Tetragonal Gd2MnCoPb2 from first principles

Gd2MnCoPb2 was derived from La2MnCoPb2 (P-4m2; itself made from LaFeSi by substitution) by replacing La by Gd.

How was it computed?
Structure relaxed by PBEsol in a DFT program. Relaxed separately: the machine-learned potential MACE-MPA-0 and r2SCAN.

Computing times, on virtual CPUs of a shared Intel Xeon (Granite Rapids) server
Method | k-points | One run
PBEsol | 8×8×5 | 89 s on 4 CPUs
r2SCAN | 8×8×5 | 54 s on 8 CPUs
MACE-MPA-0 | n/a | under 1 s on 1 CPU
One run is the wall time to compute the 6-atom cell from scratch, at fixed geometry with those k-points, plus any analysis of its bands, orbitals and charges, which differs between methods.

A machine-learned potential finds that this structure, once disturbed, distorts and gains at least 10 meV per atom. The formation energy's elemental references include antiferromagnetic fcc Mn. PBEsol: Without U the 4f levels lie too near the Fermi level. r2SCAN: Without U the 4f levels lie too near the Fermi level. Bulk Gd2MnCoPb2 was computed with parallel spins. At its relaxed geometry under PBEsol, the lower of two antiparallel starts ends within 15 meV per magnetic atom, so the true order is left open.

What does the calculation predict?
Property | PBEsol | MACE-MPA-0 | r2SCAN
Formation energy (eV/atom) | −0.171 | −0.176 | n/a
Spin moment per atom (μB) | 3.08 | n/a | 3.34
Volume per atom (Å³) | 22.63 | 24.22 | 23.99
Bulk modulus (GPa) | n/a | 58 | n/a

It has no band gap in PBEsol.

What is known of its stability?
At 0 K, MACE-MPA-0 finds it unstable, with imaginary vibration in a supercell of 48 atoms (down to 48i cm⁻¹).

Where are the atoms?
The crystal is tetragonal (P-4m2). Its primitive cell in POSCAR format:
Gd2MnCoPb2
1.0
4.4475 0 0
0 4.4475 0
0 0 6.8656
Mn Co Gd Pb
1 1 2 2
Direct
0.5 0.5 0
0 0 0
0.5 0 0.7089
0 0.5 0.2911
0.5 0 0.2317
0 0.5 0.7683